Crystal record: Li2B2ZrO6 (R-3m)

Li2B2ZrO6 was built from K2B2ZrO6 (R-3m) by replacing K by Li.

Structure relaxed by HSE06 in the program VASP. Relaxed separately: r2SCAN (VASP).

Computing times, on virtual CPUs of a shared Intel Xeon server
Method | k-points | One run
HSE06 (VASP) | 3×3×3 | 6.7 min on 4 CPUs
r2SCAN (VASP) | 7×7×7 | 4 min on 1 CPU
mBJ (VASP) | 7×7×7 | 4.3 min on 1 CPU
B3PW91 (VASP) | 3×3×3 | 1.9 min on 12 CPUs
HSE06+BSE (VASP) | 6×6×6 | 21 min on 16 CPUs
One run is the wall time to compute the 11-atom cell from scratch, at fixed geometry with those k-points, plus any analysis of its bands, orbitals and charges, which differs between methods. Semilocal runs correct the energies, forces and stresses of HSE06 (VASP) and B3PW91 (VASP) for a coarse k-mesh, and a single run's time leaves them out. The time of a method with +BSE in its name includes its semilocal bands and screening, but not the run whose gap it borrows.

A machine-learned potential finds that this structure, once disturbed, distorts and gains at least 96 meV per atom. The HSE06 k-mesh is coarse, which can put its gap about 0.05 eV off.

The crystal is trigonal (R-3m). Its primitive cell in JSON:
{"lattice_angstrom": [[5.0998, 0.0, 0.0], [-2.5499, -4.4165, 0.0], [0.0, 2.9444, -5.4388]], "species": ["B", "B", "O", "O", "O", "O", "O", "O", "Li", "Li", "Zr"], "fractional": [[0.5849, 0.1698, 0.7546], [0.4151, 0.8302, 0.2454], [0.7258, 0.9865, 0.2473], [0.2742, 0.0135, 0.7527], [0.2607, 0.5215, 0.2473], [0.7393, 0.4785, 0.7527], [0.2607, 0.9865, 0.2473], [0.7393, 0.0135, 0.7527], [0.8271, 0.6541, 0.4812], [0.1729, 0.3459, 0.5188], [0.0, 0.0, 0.0]]}

Band gap (eV): HSE06 gives 4.79, r2SCAN gives 3.64
Formation energy (eV/atom): HSE06 gives −2.668, r2SCAN gives −2.760
Volume per atom (Å³): HSE06 gives 11.14, r2SCAN gives 11.12
Harmonic-mean electron mass (m_e): r2SCAN gives 0.813

In HSE06 the gap is direct; the valence edge is mainly O p. mBJ in the program VASP disagrees on the harmonic-mean electron mass, giving 1.691 m_e. TASK in the program VASP has no result, as it failed a test of convergence. Excitons were added by the Bethe-Salpeter equation (HSE06+BSE, in VASP), on PBEsol bands moved rigidly to the gap of HSE06. In tests, such excitons' binding energies lay up to 35% above those of published calculations. The ions are held still. In a polar crystal their screening weakens the real binding, at times severalfold if it is well under 1 eV. The equation's k-mesh and limited bands can put its refractive index 5% off, or 10% near the absorption edge. HSE06's gap is often 1 to 3 eV too narrow in a wide-gap crystal, and about 1 eV in a thin film, which puts the excitons too low by as much, and an index up to 15% too high. In HSE06+BSE, the lowest direct exciton's binding energy is 0.82 eV and the mean refractive index at 589 nm is 1.86. The binding energy counts from the smallest direct gap, and that exciton is dark or weak.

At 0 K, PBEsol in the program VASP finds it unstable, with imaginary vibration at the zone centre (down to 184i cm⁻¹).